Relaxed structures: Co5Ag2Cu

The amount of Au in Co5Ag2Cu was varied, by putting it in place of one Ag atom (next to 6 Ag and 6 Co) in cells of 32 and 16 atoms. In each cell the atoms and the lattice relaxed.

Co5Ag2Cu (P3m1), spin-polarized, relaxed in r2SCAN:
{"group": "P3m1", "cell": {"a": 2.605, "c": 17.194}, "sites": [["Ag", "1c", "2/3", "1/3", 0.1994], ["Ag", "1c", "2/3", "1/3", 0.927], ["Co", "1b", "1/3", "2/3", 0.0634], ["Co", "1b", "1/3", "2/3", 0.336], ["Co", "1b", "1/3", "2/3", 0.5639], ["Co", "1c", "2/3", "1/3", 0.4453], ["Co", "1c", "2/3", "1/3", 0.6733], ["Cu", "1b", "1/3", "2/3", 0.7918]]}

Au substituting for Ag (next to 6 Ag and 6 Co) in Co5Ag2Cu (P3m1), 12.5% Au, spin-polarized, relaxed in PBEsol:
{"group": "P3m1", "cell": {"a": 5.184, "c": 16.871}, "sites": [["Ag", "1a", 0, 0, 0.9288], ["Ag", "3d", 0.0001, 0.5001, 0.199], ["Ag", "3d", 0.5, 0.0001, 0.9284], ["Au", "1a", 0, 0, 0.1979], ["Co", "1a", 0, 0, 0.4458], ["Co", "1a", 0, 0, 0.6735], ["Co", "1b", "1/3", "2/3", 0.0629], ["Co", "1b", "1/3", "2/3", 0.3357], ["Co", "1b", "1/3", "2/3", 0.5623], ["Co", "3d", 0.3315, 0.1658, 0.3346], ["Co", "3d", 0.3332, 0.1666, 0.5625], ["Co", "3d", 0.3341, 0.167, 0.0639], ["Co", "3d", 0.5, 0, 0.6734], ["Co", "3d", 0.5005, 0.001, 0.4456], ["Cu", "1b", "1/3", "2/3", 0.7927], ["Cu", "3d", 0.3332, 0.1666, 0.7927]]}

Au substituting for Ag (next to 6 Ag and 6 Co) in Co5Ag2Cu (P3m1), 12.5% Au, spin-polarized, relaxed in r2SCAN:
{"group": "P3m1", "cell": {"a": 5.222, "c": 17.146}, "sites": [["Ag", "1a", 0, 0, 0.927], ["Ag", "3d", 0.0002, 0.5001, 0.1994], ["Ag", "3d", 0.5001, 0.0001, 0.9269], ["Au", "1a", 0, 0, 0.1999], ["Co", "1a", 0, 0, 0.4453], ["Co", "1a", 0, 0, 0.6732], ["Co", "1b", "1/3", "2/3", 0.0626], ["Co", "1b", "1/3", "2/3", 0.3373], ["Co", "1b", "1/3", "2/3", 0.5638], ["Co", "3d", 0.3324, 0.1662, 0.3356], ["Co", "3d", 0.3327, 0.1664, 0.5639], ["Co", "3d", 0.3329, 0.1665, 0.0637], ["Co", "3d", 0.5001, 0.0002, 0.6732], ["Co", "3d", 0.5006, 0.0011, 0.4454], ["Cu", "1b", "1/3", "2/3", 0.7917], ["Cu", "3d", 0.3333, 0.1667, 0.7917]]}

Au substituting for Ag (next to 6 Ag and 6 Co) in Co5Ag2Cu (P3m1), 25% Au, spin-polarized, relaxed in PBEsol:
16
Lattice="2.5968 0 0 -1.2984 2.2489 0 0 0 33.6997" pbc="T T T"
Co 0 1.499 1.06
Au 1.298 0.75 3.345
Co 0 1.499 5.648
Co 1.298 0.75 7.517
Co 0 1.499 9.481
Co 1.298 0.75 11.352
Cu 0 1.499 13.359
Ag 1.298 0.75 15.642
Co 0 1.499 17.92
Ag 1.298 0.75 20.198
Co 0 1.499 22.496
Co 1.298 0.75 24.361
Co 0 1.499 26.326
Co 1.298 0.75 28.198
Cu 0 1.499 30.206
Ag 1.298 0.75 32.488

Au substituting for Ag (next to 6 Ag and 6 Co) in Co5Ag2Cu (P3m1), 25% Au, spin-polarized, relaxed in r2SCAN:
16
Lattice="2.6218 0 0 -1.3109 2.2706 0 0 0 34.2198" pbc="T T T"
Co 0 1.514 1.083
Au 1.311 0.757 3.413
Co 0 1.514 5.738
Co 1.311 0.757 7.609
Co 0 1.514 9.642
Co 1.311 0.757 11.516
Cu 0 1.514 13.545
Ag 1.311 0.757 15.86
Co 0 1.514 18.195
Ag 1.311 0.757 20.524
Co 0 1.514 22.862
Co 1.311 0.757 24.728
Co 0 1.514 26.762
Co 1.311 0.757 28.637
Cu 0 1.514 30.666
Ag 1.311 0.757 32.979
